Relaxed structures: Ar

Hydrostatic pressure was applied to Ar. The atoms and the lattice relaxed at each pressure.

Ar (P63/mmc), relaxed in HSE06+D3 (VASP):
{"group": "P6_3/mmc", "cell": {"a": 3.914, "c": 6.399}, "sites": [["Ar", "2c", "1/3", "2/3", 0.25]]}

Ar (P63/mmc), relaxed in rVV10 (Quantum ESPRESSO):
{"group": "P6_3/mmc", "cell": {"a": 3.641, "c": 5.945}, "sites": [["Ar", "2c", "1/3", "2/3", 0.25]]}

Ar (P63/mmc), relaxed in LDA (GPAW):
{"group": "P6_3/mmc", "cell": {"a": 3.46, "c": 5.651}, "sites": [["Ar", "2c", "1/3", "2/3", 0.25]]}

Ar (P63/mmc), relaxed in r2SCAN+rVV10 (VASP):
{"group": "P6_3/mmc", "cell": {"a": 3.651, "c": 5.965}, "sites": [["Ar", "2c", "1/3", "2/3", 0.25]]}

Ar (P63/mmc), at 1 GPa, relaxed in HSE06+D3 (VASP):
{"group": "P6_3/mmc", "cell": {"a": 3.65, "c": 5.958}, "sites": [["Ar", "2c", "1/3", "2/3", 0.25]]}

Ar (P63/mmc), at 1 GPa, relaxed in rVV10 (Quantum ESPRESSO):
{"group": "P6_3/mmc", "cell": {"a": 3.49, "c": 5.697}, "sites": [["Ar", "2c", "1/3", "2/3", 0.25]]}

Ar (P63/mmc), at 1 GPa, relaxed in r2SCAN+D3(BJ) (our DFT code):
{"group": "P6_3/mmc", "cell": {"a": 3.538, "c": 5.777}, "sites": [["Ar", "2c", "1/3", "2/3", 0.25]]}

Ar (P63/mmc), at 1 GPa, relaxed in LDA (GPAW):
{"group": "P6_3/mmc", "cell": {"a": 3.36, "c": 5.488}, "sites": [["Ar", "2c", "1/3", "2/3", 0.25]]}

Ar (P63/mmc), at 1 GPa, relaxed in r2SCAN+rVV10 (VASP):
{"group": "P6_3/mmc", "cell": {"a": 3.494, "c": 5.703}, "sites": [["Ar", "2c", "1/3", "2/3", 0.25]]}

Ar (P63/mmc), at 2 GPa, relaxed in HSE06+D3 (VASP):
{"group": "P6_3/mmc", "cell": {"a": 3.521, "c": 5.752}, "sites": [["Ar", "2c", "1/3", "2/3", 0.25]]}

Ar (P63/mmc), at 2 GPa, relaxed in rVV10 (Quantum ESPRESSO):
{"group": "P6_3/mmc", "cell": {"a": 3.408, "c": 5.565}, "sites": [["Ar", "2c", "1/3", "2/3", 0.25]]}

Ar (P63/mmc), at 2 GPa, relaxed in r2SCAN+D3(BJ) (our DFT code):
{"group": "P6_3/mmc", "cell": {"a": 3.44, "c": 5.618}, "sites": [["Ar", "2c", "1/3", "2/3", 0.25]]}

Ar (P63/mmc), at 2 GPa, relaxed in LDA (GPAW):
{"group": "P6_3/mmc", "cell": {"a": 3.296, "c": 5.384}, "sites": [["Ar", "2c", "1/3", "2/3", 0.25]]}

Ar (P63/mmc), at 2 GPa, relaxed in r2SCAN+rVV10 (VASP):
{"group": "P6_3/mmc", "cell": {"a": 3.408, "c": 5.567}, "sites": [["Ar", "2c", "1/3", "2/3", 0.25]]}

Ar (P63/mmc), at 4 GPa, relaxed in HSE06+D3 (VASP):
{"group": "P6_3/mmc", "cell": {"a": 3.378, "c": 5.515}, "sites": [["Ar", "2c", "1/3", "2/3", 0.25]]}

Ar (P63/mmc), at 4 GPa, relaxed in rVV10 (Quantum ESPRESSO):
{"group": "P6_3/mmc", "cell": {"a": 3.305, "c": 5.398}, "sites": [["Ar", "2c", "1/3", "2/3", 0.25]]}

Ar (P63/mmc), at 4 GPa, relaxed in r2SCAN+D3(BJ) (our DFT code):
{"group": "P6_3/mmc", "cell": {"a": 3.323, "c": 5.427}, "sites": [["Ar", "2c", "1/3", "2/3", 0.25]]}

Ar (P63/mmc), at 4 GPa, relaxed in LDA (GPAW):
{"group": "P6_3/mmc", "cell": {"a": 3.21, "c": 5.243}, "sites": [["Ar", "2c", "1/3", "2/3", 0.25]]}

Ar (P63/mmc), at 4 GPa, relaxed in r2SCAN+rVV10 (VASP):
{"group": "P6_3/mmc", "cell": {"a": 3.301, "c": 5.392}, "sites": [["Ar", "2c", "1/3", "2/3", 0.25]]}
